Relaxed structures: WMo3S2Se6

In WMo3S2Se6, one S atom in 6 was replaced by N, Cl or Te. All runs used one cell of 36 atoms, in which the atoms and the lattice relaxed.

WMo3S2Se6 (P-6m2), relaxed in rev-vdW-DF2 (VASP):
{"group": "P-6m2", "cell": {"a": 3.269, "c": 25.751}, "sites": [["Mo", "1c", "1/3", "2/3", 0], ["Mo", "2i", "2/3", "1/3", 0.2549], ["S", "2h", "1/3", "2/3", 0.314], ["Se", "2h", "1/3", "2/3", 0.1888], ["Se", "2i", "2/3", "1/3", 0.0656], ["Se", "2i", "2/3", "1/3", 0.434], ["W", "1d", "1/3", "2/3", 0.5]]}

Cl substituting for S in WMo3S2Se6 (P-6m2), 1 in 6, spin-polarized, relaxed in rev-vdW-DF2 (VASP):
{"group": "P31m", "cell": {"a": 5.664, "c": 25.731}, "sites": [["Cl", "1a", 0, 0, 0.685], ["Mo", "1a", 0, 0, 0], ["Mo", "2b", "1/3", "2/3", 0.9998], ["Mo", "3c", 0, 0.6497, 0.746], ["Mo", "3c", 0, 0.6665, 0.2546], ["S", "1a", 0, 0, 0.3138], ["S", "2b", "1/3", "2/3", 0.3138], ["S", "2b", "1/3", "2/3", 0.6858], ["Se", "1a", 0, 0, 0.1885], ["Se", "1a", 0, 0, 0.8097], ["Se", "2b", "1/3", "2/3", 0.1885], ["Se", "2b", "1/3", "2/3", 0.814], ["Se", "3c", 0, 0.6664, 0.0656], ["Se", "3c", 0, 0.6666, 0.4337], ["Se", "3c", 0, 0.6666, 0.5658], ["Se", "3c", 0, 0.6671, 0.9342], ["W", "1a", 0, 0, 0.4998], ["W", "2b", "1/3", "2/3", 0.4998]]}

Te substituting for S in WMo3S2Se6 (P-6m2), 1 in 6, relaxed in rev-vdW-DF2 (VASP):
{"group": "P31m", "cell": {"a": 5.685, "c": 26.033}, "sites": [["Mo", "1a", 0, 0, 0.002], ["Mo", "2b", "1/3", "2/3", 0.0019], ["Mo", "3c", 0, 0.6572, 0.7508], ["Mo", "3c", 0, 0.6667, 0.2535], ["S", "1a", 0, 0, 0.3118], ["S", "2b", "1/3", "2/3", 0.3119], ["S", "2b", "1/3", "2/3", 0.6921], ["Se", "1a", 0, 0, 0.1883], ["Se", "1a", 0, 0, 0.8132], ["Se", "2b", "1/3", "2/3", 0.1883], ["Se", "2b", "1/3", "2/3", 0.8168], ["Se", "3c", 0, 0.6648, 0.5607], ["Se", "3c", 0, 0.6666, 0.0666], ["Se", "3c", 0, 0.667, 0.9372], ["Se", "3c", 0, 0.6673, 0.4305], ["Te", "1a", 0, 0, 0.6778], ["W", "1a", 0, 0, 0.4959], ["W", "2b", "1/3", "2/3", 0.4954]]}
